Computed properties of KIn3I4 (Cmmm)

This crystal was modelled from KTl3I4 (Cmmm) by replacing Tl by In.

How was it computed?
The geometry is from PBEsol (VASP, 450 eV cutoff) under symmetry constraints. Values from the hybrid HSE06 (VASP) and the machine-learned potential SevenNet-0 follow a separate relaxation.

Computing times, on virtual CPUs of a shared Intel Xeon server
Method | k-points | One run
PBEsol (VASP) | 3×3×5 | 2.3 min on 1 CPU
r2SCAN (VASP) | 3×3×5 | 7 min on 1 CPU
r2SCAN-L (VASP) | 3×3×5 | 2.6 min on 2 CPUs
CAM-B3LYP (VASP) | 2×2×3 | 20 min on 6 CPUs
HSE06 (VASP) | 2×2×4 | 4.6 min on 16 CPUs
SevenNet-0 | n/a | under 1 s on 1 CPU
One run is the wall time to compute the 8-atom cell from scratch, at fixed geometry with those k-points, plus any analysis of its bands, orbitals and charges, which differs between methods. Semilocal runs correct the energies, forces and stresses of HSE06 (VASP) for a coarse k-mesh, and a single run's time leaves them out.

Spin-orbit coupling is left out of the properties listed below, though the crystal holds I. The formation energy's elemental references include the I2 molecule. The HSE06 k-mesh is coarse, which can put its gap about 0.05 eV off.

Where are the atoms?
{"space_group": "Cmmm (No. 65)", "abc_angstrom": [9.72, 13.739, 4.854], "angles": [90, 90, 90], "sites": [["K", "2a", 0, 0, 0], ["I", "4h", 0.253, 0, 0.5], ["I", "4i", 0, 0.2514, 0], ["In", "2b", 0, 0.5, 0], ["In", "4f", 0.25, 0.25, 0.5]]}

K has 6 I at 3.45 to 3.46 Å; In has 6 I at 3.41 to 3.43 Å.

What is known of its stability?
At 0 K, PBEsol finds no imaginary vibration at the zone centre.

What does the calculation predict?
Property | PBEsol | HSE06 | SevenNet-0
Band gap (eV) | 1.12 | 2.09 | n/a
Formation energy (eV/atom) | −0.804 | −0.844 | −0.842
Volume per atom (Å³) | 40.52 | 44.18 | 46.58
Bulk modulus (GPa) | 17 | n/a | 15
Shear modulus (GPa) | 7 | n/a | 3
Debye temperature from elasticity (K) | 116 | n/a | 79

In PBEsol the gap is direct; the valence edge is mainly In s and I p; the conduction edge is mainly In p and I s. CAM-B3LYP typically makes a semiconductor's gap 2.5 eV too wide. The hybrid CAM-B3LYP in the program VASP disagrees on the band gap, giving 4.32 eV.